KAg3CdC6N6 (P312)

The starting structure is a calculated one from the Materials Cloud three-dimensional crystals database, as copied in the data set Massive Atomic Diversity.

Method
VASP relaxed the cell in r2SCAN, with PBE PAW potentials (C, N, K_sv, Ag, Cd), a 520 eV cutoff, Gaussian smearing of 0.02 eV. That geometry also served for the hybrid HSE06 (Quantum ESPRESSO). A copy was also relaxed with PBEsol (VASP) and the machine-learned potential MACE-MPA-0.

Computing times, on virtual CPUs of a shared Intel Xeon server
Method | k-points | One run
r2SCAN (VASP) | 4×4×3 | not given
r2SCAN (GPAW) | 4×4×3 | 37 min on 8 CPUs
PBEsol (VASP) | 4×4×3 | not given
MS1 (VASP) | 4×4×3 | not given
PBE0 (VASP) | 2×2×2 | not given
HSE06 (Quantum ESPRESSO) | 2×2×2 | not given
MACE-MPA-0 | n/a | under 1 s on 1 CPU
One run is the wall time to compute the 17-atom cell from scratch, at fixed geometry with those k-points, plus any analysis of its bands, orbitals and charges, which differs between methods.

The formation energy's elemental references include diamond-cubic C.

Properties
Property | r2SCAN | HSE06 | PBEsol | MACE-MPA-0
Band gap (eV) | 2.68 | 3.48 | 2.20 | n/a
Formation energy (eV/atom) | 0.150 | n/a | 0.291 | 0.147
Volume per atom (Å³) | 19.77 | n/a | 19.46 | 21.62
Bulk modulus (GPa) | n/a | n/a | n/a | 26
Harmonic-mean electron mass (m_e) | 0.568 | n/a | 0.498 | n/a
Harmonic-mean hole mass (m_e) | 0.89 | n/a | 0.80 | n/a

In r2SCAN the gap is direct; the conduction edge is mainly Ag p and N p. mBJ in the program VASP has no result, as it failed a test of convergence.

Stability
At 0 K, PBEsol finds no imaginary vibration at the zone centre. In r2SCAN it is unstable against its elements.

Structure
data_KAg3CdC6N6
_symmetry_space_group_name_H-M 'P312'
_symmetry_Int_Tables_number 149
_cell_length_a 6.763
_cell_length_b 6.763
_cell_length_c 8.485
_cell_angle_alpha 90
_cell_angle_beta 90
_cell_angle_gamma 120
loop_
_atom_site_label
_atom_site_fract_x
_atom_site_fract_y
_atom_site_fract_z
C1 0.3382 0.0236 0.2899
N1 0.0633 0.392 0.1693
K1 0 0 0
Ag1 0.3459 0.1729 0.5
Cd1 0.3333 0.6667 0

Cd has 6 N at 2.34 Å.